Relaxed structures: Ti3Co2Cu

Films of Ti3Co2Cu with (10-10) faces were cut to different thicknesses. Each has the bulk's composition, and bare surfaces. Indices refer to the conventional cell of the ordered crystal (P-3m1). On the cubic axes of the simpler crystal in which Co and Cu aren't told apart, (10-10) is of the type {211}. The in-plane lattice was held at the bulk's, and all atoms relaxed.

Ti3Co2Cu (P-3m1), spin-polarized, relaxed in PBEsol:
{"group": "P-3m1", "cell": {"a": 4.186, "c": 5.172}, "sites": [["Co", "2d", "1/3", "2/3", 0.6637], ["Cu", "1a", 0, 0, 0], ["Ti", "1b", 0, 0, 0.5], ["Ti", "2d", "1/3", "2/3", 0.1748]]}

The (10-10) surface of Ti3Co2Cu (P-3m1), 3.6 Å film, spin-polarized, relaxed in PBEsol:
6
Lattice="4.1855 0 0 0 5.1723 0 0 0 15.4165" pbc="T T F"
Ti 0 1.02 6.509
Co 0 3.662 6.868
Cu 2.093 0 7.708
Ti 2.093 2.586 7.708
Co 0 1.511 8.549
Ti 0 4.153 8.908

The (10-10) surface of Ti3Co2Cu (P-3m1), 3.6 Å film, spin-polarized, relaxed in r2SCAN (doubtful):
6
Lattice="4.2602 0 0 0 5.2369 0 0 0 15.4165" pbc="T T F"
Ti 0 0.994 6.506
Co 0 3.706 6.878
Cu 2.13 0 7.708
Ti 2.13 2.618 7.708
Co 0 1.531 8.539
Ti 0 4.243 8.91

The (10-10) surface of Ti3Co2Cu (P-3m1), 7.2 Å film, spin-polarized, relaxed in PBEsol:
12
Lattice="4.1855 0 0 0 5.1723 0 0 0 19.0413" pbc="T T F"
Ti 0 1.065 6.621
Co 0 3.605 6.9
Cu 2.093 0.008 7.392
Ti 2.093 2.679 7.704
Co 0 1.779 8.898
Ti 0 4.336 8.982
Ti 2.093 0.836 10.059
Co 2.093 3.393 10.144
Ti 0 2.493 11.337
Cu 0 5.165 11.649
Co 2.093 1.567 12.142
Ti 2.093 4.108 12.42

The (10-10) surface of Ti3Co2Cu (P-3m1), 7.2 Å film, spin-polarized, relaxed in r2SCAN (doubtful):
12
Lattice="4.2602 0 0 0 5.2369 0 0 0 19.0413" pbc="T T F"
Ti 0 0.977 6.566
Co 0 3.418 6.742
Ti 2.13 2.644 7.618
Cu 2.13 0.006 7.654
Co 0 1.717 8.912
Ti 0 4.313 8.916
Ti 2.13 0.924 10.125
Co 2.13 3.52 10.129
Ti 0 2.593 11.423
Cu 0 5.231 11.387
Co 2.13 1.819 12.3
Ti 2.13 4.26 12.476

The (10-10) surface of Ti3Co2Cu (P-3m1), 10.9 Å film, spin-polarized, relaxed in PBEsol:
18
Lattice="4.1855 0 0 0 5.1723 0 0 0 22.6661" pbc="T T F"
Ti 0 1.065 6.639
Co 0 3.558 6.864
Cu 2.093 5.131 7.335
Ti 2.093 2.648 7.743
Ti 0 4.338 8.912
Co 0 1.763 8.965
Ti 2.093 0.872 10.054
Co 2.093 3.409 10.188
Cu 0 0 11.333
Ti 0 2.586 11.333
Co 2.093 1.763 12.478
Ti 2.093 4.301 12.612
Co 0 3.41 13.701
Ti 0 0.834 13.754
Ti 2.093 2.524 14.923
Cu 2.093 0.041 15.331
Co 0 1.614 15.802
Ti 0 4.108 16.027

The (10-10) surface of Ti3Co2Cu (P-3m1), 14.5 Å film, spin-polarized, relaxed in PBEsol:
24
Lattice="4.1855 0 0 0 5.1723 0 0 0 26.2909" pbc="T T F"
Ti 0 1.097 6.647
Co 0 3.612 6.868
Cu 2.093 0.023 7.391
Ti 2.093 2.7 7.721
Ti 0 4.34 8.937
Co 0 1.77 8.971
Ti 2.093 0.913 10.047
Co 2.093 3.352 10.157
Cu 0 0.21 11.324
Ti 0 2.713 11.373
Co 2.093 1.76 12.483
Ti 2.093 4.31 12.525
Ti 0 0.862 13.766
Co 0 3.412 13.808
Ti 2.093 2.46 14.918
Cu 2.093 4.963 14.967
Co 0 1.82 16.134
Ti 0 4.259 16.244
Co 2.093 3.402 17.32
Ti 2.093 0.832 17.354
Ti 0 2.472 18.57
Cu 0 5.149 18.9
Co 2.093 1.56 19.423
Ti 2.093 4.075 19.644

The (10-10) surface of Ti3Co2Cu (P-3m1), 14.5 Å film, spin-polarized, relaxed in r2SCAN (doubtful):
24
Lattice="4.2602 0 0 0 5.2369 0 0 0 26.2909" pbc="T T F"
Ti 0 0.987 6.494
Co 0 3.41 6.681
Cu 2.13 0.023 7.562
Ti 2.13 2.656 7.568
Ti 0 4.322 8.845
Co 0 1.702 8.862
Ti 2.13 0.906 10.057
Co 2.13 3.478 10.082
Cu 0 0.039 11.291
Ti 0 2.64 11.316
Co 2.13 1.738 12.522
Ti 2.13 4.34 12.527
Ti 0 0.897 13.763
Co 0 3.498 13.769
Ti 2.13 2.597 14.975
Cu 2.13 5.198 15
Co 0 1.759 16.209
Ti 0 4.331 16.234
Ti 2.13 0.915 17.446
Co 2.13 3.535 17.429
Ti 0 2.581 18.722
Cu 0 5.214 18.729
Co 2.13 1.827 19.61
Ti 2.13 4.25 19.797
